Computed properties of Sb2TeSe (P3m1)

Sb2TeSe was derived from Bi2TeSe (P3m1; itself made from BiTe by substitution) by replacing Bi by Sb.

How was it computed?
Structure relaxed by PBE+D3(BJ) in the program VASP. Also run on that structure: the hybrid PBE0 (VASP).

Computing times, on virtual CPUs of a shared server
Method | k-points | One run
PBE+D3(BJ) (VASP) | 8×8×2 | 4.3 min on 2 CPUs
r2SCAN+D4 (VASP) | 8×8×2 | 28 min on 2 CPUs
PBE0 (VASP) | 5×5×1 | 3.4 min on 12 CPUs
One run is the wall time to compute the 12-atom cell from scratch, at fixed geometry with those k-points, plus any analysis of its bands, orbitals and charges, which differs between methods.

The PBE0 k-mesh misses a band edge, which was reached by a step of 0.53 eV along the PBE+D3(BJ) bands. Spin-orbit coupling is left out of the properties listed below, though the crystal holds Te.

Where are the atoms?
The crystal is trigonal (P3m1). Its primitive cell in POSCAR format:
Sb2TeSe
1.0
2.0949 3.6285 0
2.0949 -3.6285 0
0 0 -22.8627
Se Te Sb
3 3 6
Direct
0.3333 0.6667 0.0575
0 0 0.3618
0.3333 0.6667 0.7925
0.6667 0.3333 0.9465
0 0 0.6388
0.6667 0.3333 0.2095
0.6667 0.3333 0.7158
0.3333 0.6667 0.2965
0 0 0.1217
0 0 0.8704
0.3333 0.6667 0.5296
0.6667 0.3333 0.4596

What does the calculation predict?
Band gap (eV): PBE0 gives 0.71
Formation energy (eV/atom): PBE+D3(BJ) gives −0.161
Volume per atom (Å³): PBE+D3(BJ) gives 28.97